Computed properties of Cd2Mg2S3Te (Pmmm)

Cd2Mg2S3Te was built from Pb2Sn2S3Te (Pmmm; itself made from PbSnSeTe by substitution) by replacing Pb by Cd, then replacing Sn by Mg.

We optimised the atoms and lattice with plane-wave r2SCAN in VASP, keeping the symmetry. For comparison we relaxed it with PBEsol (VASP) and the machine-learned potential SevenNet-l3i5.

Computing times, on virtual CPUs of a shared AMD EPYC server
Method | k-points | One run
r2SCAN (VASP) | 9×6×4 | not given
r2SCAN (GPAW) | 9×6×4 | 3.9 min on 8 CPUs
PBEsol (VASP) | 9×6×4 | not given
LAK (VASP) | 9×6×4 | not given
SevenNet-l3i5 | n/a | under 1 s on 1 CPU
One run is the wall time to compute the 8-atom cell from scratch, at fixed geometry with those k-points, plus any analysis of its bands, orbitals and charges, which differs between methods.

A machine-learned potential finds that this structure, once disturbed, distorts and gains at least 28 meV per atom. The formation energy's elemental references include the S8 molecule. The density of states is a broadened average over interpolated bands, and can be 20% or more from the value at the Fermi level itself.

data_Cd2Mg2S3Te
_symmetry_space_group_name_H-M 'Pmmm'
_symmetry_Int_Tables_number 47
_cell_length_a 3.907
_cell_length_b 5.569
_cell_length_c 7.843
_cell_angle_alpha 90
_cell_angle_beta 90
_cell_angle_gamma 90
loop_
_atom_site_label
_atom_site_fract_x
_atom_site_fract_y
_atom_site_fract_z
S1 0 0.5 0.2398
S2 0.5 0 0
Mg1 0.5 0.5 0
Mg2 0.5 0.5 0.5
Te1 0.5 0 0.5
Cd1 0 0 0.2269

Property | Method and value
Formation energy (eV/atom) | r2SCAN gives −0.974, PBEsol gives −0.814, SevenNet-l3i5 gives −0.783
Volume per atom (Å³) | r2SCAN gives 21.33, PBEsol gives 20.83, SevenNet-l3i5 gives 21.71
Bulk modulus (GPa) | SevenNet-l3i5 gives 65
Density of states at E_F (states/eV per atom) | r2SCAN gives 0.06, PBEsol gives 0.09

It has no band gap in r2SCAN, and the states at the Fermi level are mainly Te p.

At 0 K, SevenNet-l3i5 finds it unstable, with imaginary vibration at the zone centre (down to 71i cm⁻¹).